Trigonal YPt3B from first principles

YPt3B was built from YRh3B (Pm-3m) by replacing Rh by Pt.

The geometry is from PBEsol (VASP, 520 eV cutoff) under symmetry constraints. Values from the machine-learned potential PET-OMat-S, r2SCAN (VASP) and LDA (Quantum ESPRESSO) follow a separate relaxation.

Computing times, on virtual CPUs of a shared server
Method | k-points | One run
PBEsol (VASP) | 9×9×9 | not given
LDA (Quantum ESPRESSO) | 9×9×9 | 88 s on 4 CPUs
r2SCAN (VASP) | 9×9×9 | not given
PET-OMat-S | n/a | under 1 s on 1 CPU
One run is the wall time to compute the 5-atom cell from scratch, at fixed geometry with those k-points, plus any analysis of its bands, orbitals and charges, which differs between methods.

A machine-learned potential finds that this structure, once disturbed, distorts and gains at least 127 meV per atom. The density of states is a broadened average over interpolated bands, and can be 20% or more from the value at the Fermi level itself.

{"space_group": "R-3m (No. 166, hexagonal axes)", "abc_angstrom": [6.413, 6.413, 6.633], "angles": [90, 90, 120], "sites": [["B", "3b", 0, 0, 0.5], ["Y", "3a", 0, 0, 0], ["Pt", "9e", 0, 0.5, 0]]}

Property | Method and value
Formation energy (eV/atom) | PBEsol gives −0.750, PET-OMat-S gives −0.773, LDA gives −0.754
Volume per atom (Å³) | PBEsol gives 15.75, PET-OMat-S gives 16.34, r2SCAN gives 16.10, LDA gives 15.41
Bulk modulus (GPa) | PBEsol gives 193, PET-OMat-S gives 174
Density of states at E_F (states/eV per atom) | PBEsol gives 0.47, r2SCAN gives 0.43, LDA gives 0.45
Shear modulus (GPa) | PBEsol gives 44, PET-OMat-S gives 45
Debye temperature from elasticity (K) | PBEsol gives 234, PET-OMat-S gives 239
Highest phonon at Γ (cm⁻¹) | PBEsol gives 496, PET-OMat-S gives 431

It has no band gap in PBEsol.

At 0 K, PBEsol finds it unstable, with imaginary vibration at the zone centre (down to 128i cm⁻¹).